Relaxed structures: InAlSe3

Films of InAlSe3 with (10-10) faces were cut to different thicknesses. Each has the bulk's composition, and bare surfaces. The in-plane lattice was held at the bulk's, and all atoms relaxed.

The (10-10) surface of InAlSe3 (R32), 3.9 Å film, relaxed in PBE (Quantum ESPRESSO):
20
Lattice="18.0865 0 0 0 6.7546 0 0 0 15.5628" pbc="T T F"
Se 9.049 1.686 6.264
Se 15.183 1.246 6.406
Se 2.903 2.133 6.397
Se 12.438 4.929 6.541
Se 18.08 5.062 6.468
Se 5.648 5.205 6.532
In 3.841 0.002 7.777
In 7.735 0 7.779
Al 13.542 0.001 7.786
Al 1.126 3.376 7.779
Al 4.545 3.379 7.777
In 10.352 3.377 7.784
In 14.245 3.379 7.786
Al 16.96 6.754 7.783
Se 5.648 1.552 9.022
Se 12.438 1.828 9.031
Se 0.006 1.685 9.094
Se 2.904 4.624 9.157
Se 15.183 5.511 9.165
Se 9.038 5.063 9.299

The (10-10) surface of InAlSe3 (R32), 5.9 Å film, relaxed in PBE (Quantum ESPRESSO):
30
Lattice="18.0865 0 0 0 6.7546 0 0 0 17.5132" pbc="T T F"
Se 12.297 2.997 5.238
Se 17.782 5.269 6.212
Se 3.176 3.3 6.399
Se 8.196 1.489 6.579
Se 4.974 0.005 6.676
In 10.23 2.962 6.795
In 13.312 1.905 7.285
Se 13.892 6.076 7.267
Al 1.192 4.029 7.575
Al 4.158 4.943 7.874
Al 16.184 5.413 7.852
Se 9.831 5.3 8.107
In 4.092 1.627 8.386
Se 0.611 1.828 8.391
Se 15.072 3.315 8.757
Se 6.029 3.719 8.757
In 7.966 1.627 9.127
Se 11.447 1.828 9.123
Se 2.227 5.3 9.406
Al 7.9 4.943 9.639
Al 13.96 5.413 9.661
Al 10.866 4.029 9.938
In 16.832 1.905 10.229
Se 16.252 6.076 10.246
In 1.827 2.962 10.718
Se 7.084 0.005 10.837
Se 3.862 1.489 10.935
Se 8.881 3.3 11.114
Se 12.362 5.269 11.302
Se 17.847 2.997 12.275

The (10-10) surface of InAlSe3 (R32), 7.8 Å film, relaxed in PBE (Quantum ESPRESSO):
40
Lattice="18.0865 0 0 0 6.7546 0 0 0 19.4636" pbc="T T F"
Se 12.478 4.968 5.831
Se 4.811 5.545 5.779
Se 8.916 0.378 6.229
Se 2 2.77 6.248
Se 15.375 1.178 6.554
Al 4.093 3.672 7.056
In 13.707 3.161 7.17
Se 0.396 6.219 7.268
Al 13.539 6.452 7.343
In 6.801 6.264 7.377
In 3.019 0.463 7.588
Se 5.324 1.855 7.977
In 9.648 1.781 8.211
Al 1.198 4.106 8.157
Al 16.728 0.64 8.616
Se 12.293 1.433 8.609
Se 8.369 4.073 8.616
Se 15.022 4.953 8.626
Se 3.331 4.809 9.094
Se 17.651 2.826 9.34
Se 6.464 6.203 10.123
Se 2.698 1.431 10.37
Se 15.746 0.696 10.848
Se 9.093 1.576 10.838
Al 7.387 4.018 10.848
Se 11.822 4.81 10.855
Al 4.831 0.729 11.307
In 14.467 5.158 11.253
Se 0.705 5.232 11.487
In 3.01 3.84 11.876
In 17.314 2.886 12.086
Al 10.576 3.075 12.121
Se 5.633 2.842 12.196
In 10.408 6.538 12.294
Al 1.935 0.294 12.408
Se 8.74 4.556 12.909
Se 15.199 3.755 13.234
Se 4.029 6.148 13.216
Se 11.637 1.591 13.633
Se 1.218 2.168 13.685
